Relaxed structures: HgTeSe2

One point defect at a time was put into HgTeSe2: Te vacancy; Hg-on-Te antisite; Te-on-Hg antisite. The perfect cell has 36 atoms. Its lattice was held, and the atoms relaxed.

HgTeSe2 (C2/m), relaxed in r2SCAN+D3(BJ) (our DFT code):
{"group": "C2/m", "cell": {"a": 7.831, "b": 3.982, "c": 7.462, "beta": 109.03}, "sites": [["Hg", "2a", 0, 0, 0], ["Se", "4i", 0.1706, 0, 0.7629], ["Te", "2d", 0, 0.5, 0.5]]}

HgTeSe2 (C2/m), relaxed in rVV10 (our DFT code):
{"group": "C2/m", "cell": {"a": 7.875, "b": 4.083, "c": 7.535, "beta": 108.2}, "sites": [["Hg", "2a", 0, 0, 0], ["Se", "4i", 0.1793, 0, 0.7587], ["Te", "2d", 0, 0.5, 0.5]]}

HgTeSe2 (C2/m), relaxed in optB88-vdW (CP2K):
{"group": "C2/m", "cell": {"a": 7.934, "b": 4.09, "c": 7.525, "beta": 108.16}, "sites": [["Hg", "2a", 0, 0, 0], ["Se", "4i", 0.179, 0, 0.7589], ["Te", "2d", 0, 0.5, 0.5]]}

A neutral Te vacancy in HgTeSe2 (C2/m), 36-atom cell, relaxed in r2SCAN+D3(BJ) (our DFT code):
{"group": "C2/m", "cell": {"a": 14.417, "b": 11.946, "c": 12.455, "beta": 112.63}, "sites": [["Hg", "2c", 0, 0, 0.5], ["Hg", "4h", 0, 0.3316, 0.5], ["Hg", "4i", 0.1754, 0.5, 0.8378], ["Hg", "8j", 0.1883, 0.1723, 0.8512], ["Se", "4i", 0.0216, 0, 0.3065], ["Se", "4i", 0.1553, 0.5, 0.0291], ["Se", "4i", 0.1867, 0.5, 0.6395], ["Se", "8j", 0.0225, 0.33, 0.3058], ["Se", "8j", 0.1373, 0.1633, 0.027], ["Se", "8j", 0.1919, 0.1659, 0.6463], ["Te", "4g", 0, 0.3143, 0], ["Te", "4i", 0.1682, 0.5, 0.3325], ["Te", "8j", 0.1646, 0.1659, 0.3338]]}

A neutral Te vacancy in HgTeSe2 (C2/m), 36-atom cell, relaxed in rVV10 (our DFT code):
{"group": "C2/m", "cell": {"a": 14.663, "b": 12.25, "c": 12.484, "beta": 112.51}, "sites": [["Hg", "2c", 0, 0, 0.5], ["Hg", "4h", 0, 0.3324, 0.5], ["Hg", "4i", 0.1713, 0.5, 0.8392], ["Hg", "8j", 0.1847, 0.1723, 0.8488], ["Se", "4i", 0.0194, 0, 0.2991], ["Se", "4i", 0.1512, 0.5, 0.0363], ["Se", "4i", 0.1866, 0.5, 0.6361], ["Se", "8j", 0.022, 0.3316, 0.2984], ["Se", "8j", 0.1383, 0.1607, 0.0321], ["Se", "8j", 0.1895, 0.1678, 0.6387], ["Te", "4g", 0, 0.3147, 0], ["Te", "4i", 0.1684, 0.5, 0.3328], ["Te", "8j", 0.1647, 0.1651, 0.3319]]}

A neutral Te vacancy in HgTeSe2 (C2/m), 36-atom cell, relaxed in optB88-vdW (CP2K):
{"group": "C2/m", "cell": {"a": 14.664, "b": 12.271, "c": 12.522, "beta": 112.05}, "sites": [["Hg", "2c", 0, 0, 0.5], ["Hg", "4h", 0, 0.3328, 0.5], ["Hg", "4i", 0.1715, 0.5, 0.8387], ["Hg", "8j", 0.1883, 0.175, 0.851], ["Se", "4i", 0.0191, 0, 0.2993], ["Se", "4i", 0.1508, 0.5, 0.0357], ["Se", "4i", 0.187, 0.5, 0.6359], ["Se", "8j", 0.0217, 0.3318, 0.2988], ["Se", "8j", 0.1385, 0.161, 0.0323], ["Se", "8j", 0.19, 0.168, 0.6396], ["Te", "4g", 0, 0.3163, 0], ["Te", "4i", 0.1683, 0.5, 0.3328], ["Te", "8j", 0.1645, 0.1652, 0.3324]]}

A neutral Hg-on-Te antisite in HgTeSe2 (C2/m), 36-atom cell, relaxed in r2SCAN+D3(BJ) (our DFT code):
{"group": "C2/m", "cell": {"a": 14.417, "b": 11.946, "c": 12.455, "beta": 112.63}, "sites": [["Hg", "2a", 0, 0, 0], ["Hg", "2c", 0, 0, 0.5], ["Hg", "4h", 0, 0.3334, 0.5], ["Hg", "4i", 0.1701, 0.5, 0.8363], ["Hg", "8j", 0.1701, 0.1673, 0.8357], ["Se", "4i", 0.0216, 0, 0.306], ["Se", "4i", 0.1448, 0.5, 0.0273], ["Se", "4i", 0.1898, 0.5, 0.6418], ["Se", "8j", 0.0216, 0.3338, 0.307], ["Se", "8j", 0.1418, 0.1648, 0.0243], ["Se", "8j", 0.1894, 0.1667, 0.6417], ["Te", "4g", 0, 0.3331, 0], ["Te", "4i", 0.1655, 0.5, 0.3332], ["Te", "8j", 0.1663, 0.1667, 0.333]]}

A neutral Hg-on-Te antisite in HgTeSe2 (C2/m), 36-atom cell, relaxed in rVV10 (our DFT code):
{"group": "C2/m", "cell": {"a": 14.663, "b": 12.25, "c": 12.484, "beta": 112.51}, "sites": [["Hg", "2a", 0, 0, 0], ["Hg", "2c", 0, 0, 0.5], ["Hg", "4h", 0, 0.3338, 0.5], ["Hg", "4i", 0.1701, 0.5, 0.8365], ["Hg", "8j", 0.1692, 0.1676, 0.8345], ["Se", "4i", 0.0204, 0, 0.2983], ["Se", "4i", 0.1461, 0.5, 0.0345], ["Se", "4i", 0.1886, 0.5, 0.6349], ["Se", "8j", 0.0202, 0.334, 0.2999], ["Se", "8j", 0.1438, 0.1651, 0.0304], ["Se", "8j", 0.1875, 0.1666, 0.6339], ["Te", "4g", 0, 0.3327, 0], ["Te", "4i", 0.166, 0.5, 0.3334], ["Te", "8j", 0.166, 0.1665, 0.3329]]}

A neutral Hg-on-Te antisite in HgTeSe2 (C2/m), 36-atom cell, relaxed in optB88-vdW (CP2K):
{"group": "C2/m", "cell": {"a": 14.664, "b": 12.271, "c": 12.522, "beta": 112.05}, "sites": [["Hg", "2a", 0, 0, 0], ["Hg", "2c", 0, 0, 0.5], ["Hg", "4h", 0, 0.3339, 0.5], ["Hg", "4i", 0.1698, 0.5, 0.8363], ["Hg", "8j", 0.1695, 0.1675, 0.8349], ["Se", "4i", 0.0206, 0, 0.299], ["Se", "4i", 0.1462, 0.5, 0.0343], ["Se", "4i", 0.1884, 0.5, 0.6349], ["Se", "8j", 0.0203, 0.334, 0.3001], ["Se", "8j", 0.1434, 0.1648, 0.0304], ["Se", "8j", 0.1876, 0.1666, 0.6343], ["Te", "4g", 0, 0.3326, 0], ["Te", "4i", 0.1658, 0.5, 0.3333], ["Te", "8j", 0.1662, 0.1666, 0.3332]]}

A neutral Te-on-Hg antisite in HgTeSe2 (C2/m), 36-atom cell, relaxed in r2SCAN+D3(BJ) (our DFT code):
{"group": "P-1", "cell": {"a": 9.362, "b": 9.362, "c": 12.455, "alpha": 72.76, "beta": 72.76, "gamma": 79.29}, "sites": [["Hg", "2i", 0.0046, 0.6525, 0.838], ["Hg", "2i", 0.3089, 0.0048, 0.1708], ["Hg", "2i", 0.3357, 0.6775, 0.492], ["Hg", "2i", 0.3359, 0.331, 0.8363], ["Se", "2i", 0.0113, 0.3816, 0.355], ["Se", "2i", 0.0219, 0.6891, 0.029], ["Se", "2i", 0.0542, 0.9942, 0.7113], ["Se", "2i", 0.2993, 0.0395, 0.3695], ["Se", "2i", 0.3056, 0.315, 0.644], ["Se", "2i", 0.3116, 0.9776, 0.9723], ["Se", "2i", 0.3176, 0.657, 0.2986], ["Se", "2i", 0.3546, 0.3538, 0.0298], ["Se", "2i", 0.3668, 0.6909, 0.6846], ["Te", "1a", 0, 0, 0], ["Te", "1b", 0, 0, 0.5], ["Te", "2i", 0.0098, 0.3217, 0.6762], ["Te", "2i", 0.3154, 0.3492, 0.3348], ["Te", "2i", 0.3346, 0.6679, 0.9987], ["Te", "2i", 0.3408, 0.9887, 0.6654]]}

A neutral Te-on-Hg antisite in HgTeSe2 (C2/m), 36-atom cell, relaxed in rVV10 (our DFT code):
{"group": "P-1", "cell": {"a": 9.553, "b": 9.553, "c": 12.484, "alpha": 72.91, "beta": 72.91, "gamma": 79.76}, "sites": [["Hg", "2i", 0.0059, 0.6546, 0.8356], ["Hg", "2i", 0.3197, 0.0023, 0.166], ["Hg", "2i", 0.3351, 0.3342, 0.8342], ["Hg", "2i", 0.338, 0.6765, 0.4939], ["Se", "2i", 0.0087, 0.372, 0.3666], ["Se", "2i", 0.0217, 0.6868, 0.0355], ["Se", "2i", 0.0502, 0.9994, 0.7171], ["Se", "2i", 0.3062, 0.0342, 0.3736], ["Se", "2i", 0.3104, 0.3167, 0.6339], ["Se", "2i", 0.3144, 0.6573, 0.2941], ["Se", "2i", 0.3145, 0.98, 0.9609], ["Se", "2i", 0.3522, 0.3535, 0.0359], ["Se", "2i", 0.3672, 0.6902, 0.6942], ["Te", "1a", 0, 0, 0], ["Te", "1b", 0, 0, 0.5], ["Te", "2i", 0.0016, 0.3336, 0.6714], ["Te", "2i", 0.325, 0.3398, 0.3345], ["Te", "2i", 0.3349, 0.6673, 0.9982], ["Te", "2i", 0.3372, 0.0027, 0.6649]]}

A neutral Te-on-Hg antisite in HgTeSe2 (C2/m), 36-atom cell, relaxed in optB88-vdW (CP2K):
{"group": "P-1", "cell": {"a": 9.56, "b": 9.56, "c": 12.522, "alpha": 73.27, "beta": 73.27, "gamma": 79.84}, "sites": [["Hg", "2i", 0.0065, 0.6554, 0.8351], ["Hg", "2i", 0.3178, 0.0026, 0.1666], ["Hg", "2i", 0.3356, 0.3333, 0.8346], ["Hg", "2i", 0.3373, 0.6774, 0.4935], ["Se", "2i", 0.0087, 0.3725, 0.366], ["Se", "2i", 0.0215, 0.6867, 0.035], ["Se", "2i", 0.0502, 0.9995, 0.7166], ["Se", "2i", 0.3054, 0.0351, 0.3733], ["Se", "2i", 0.3105, 0.3162, 0.6347], ["Se", "2i", 0.3142, 0.9797, 0.9618], ["Se", "2i", 0.3142, 0.658, 0.294], ["Se", "2i", 0.3524, 0.3532, 0.0358], ["Se", "2i", 0.3671, 0.6898, 0.6936], ["Te", "1a", 0, 0, 0], ["Te", "1b", 0, 0, 0.5], ["Te", "2i", 0.0024, 0.3315, 0.6723], ["Te", "2i", 0.3235, 0.3412, 0.3346], ["Te", "2i", 0.3345, 0.6668, 0.9985], ["Te", "2i", 0.3383, 0.0013, 0.6649]]}
